Relaxed structures: KLiTe

The amount of Co in strained KLiTe was varied, by putting it in place of one Li atom in cells of 24 and 12 atoms. In each cell the atoms and the lattice normal to the strained plane relaxed.

KLiTe (P4/nmm), under +1.5% of biaxial strain in the (001) plane, relaxed in WC (SIESTA):
{"group": "P4/nmm", "origin": 2, "cell": {"a": 4.849, "c": 7.6}, "sites": [["K", "2c", 0.25, 0.25, 0.3321], ["Li", "2a", 0.25, 0.75, 0], ["Te", "2c", 0.25, 0.25, 0.7996]]}

Co substituting for Li in KLiTe (P4/nmm), under +1.5% of biaxial strain in the (001) plane, 12.5% Co, spin-polarized, relaxed in PBEsol (VASP):
{"group": "I-4m2", "cell": {"a": 9.699, "c": 14.957}, "sites": [["Co", "2b", 0, 0, 0.5], ["K", "8i", 0, 0.2491, 0.8345], ["K", "8i", 0, 0.2491, 0.3343], ["Li", "2a", 0, 0, 0], ["Li", "4f", 0, 0.5, 0.0009], ["Li", "8g", 0.2486, 0.2486, 0.5], ["Te", "8i", 0, 0.2386, 0.5948], ["Te", "8i", 0, 0.2499, 0.0984]]}

Co substituting for Li in KLiTe (P4/nmm), under +1.5% of biaxial strain in the (001) plane, 12.5% Co, spin-polarized, relaxed in WC (SIESTA):
{"group": "I-4m2", "cell": {"a": 9.699, "c": 15.029}, "sites": [["Co", "2b", 0, 0, 0.5], ["K", "8i", 0, 0.2489, 0.3344], ["K", "8i", 0, 0.249, 0.835], ["Li", "2a", 0, 0, 0], ["Li", "4f", 0, 0.5, 0.0001], ["Li", "8g", 0.2476, 0.2476, 0.5], ["Te", "8i", 0, 0.2392, 0.5969], ["Te", "8i", 0, 0.2502, 0.0993]]}

Co substituting for Li in KLiTe (P4/nmm), under +1.5% of biaxial strain in the (001) plane, 25% Co, spin-polarized, relaxed in PBEsol (VASP):
{"group": "I-42m", "cell": {"a": 6.858, "c": 14.802}, "sites": [["Co", "2a", 0, 0, 0], ["K", "8i", 0.2494, 0.2494, 0.8349], ["Li", "2b", 0, 0, 0.5], ["Li", "4c", 0, 0.5, 0], ["Te", "8i", 0.2387, 0.2387, 0.0944]]}

Co substituting for Li in KLiTe (P4/nmm), under +1.5% of biaxial strain in the (001) plane, 25% Co, spin-polarized, relaxed in WC (SIESTA):
{"group": "I-42m", "cell": {"a": 6.858, "c": 14.852}, "sites": [["Co", "2a", 0, 0, 0], ["K", "8i", 0.2491, 0.2491, 0.8352], ["Li", "2b", 0, 0, 0.5], ["Li", "4c", 0, 0.5, 0], ["Te", "8i", 0.2395, 0.2395, 0.096]]}
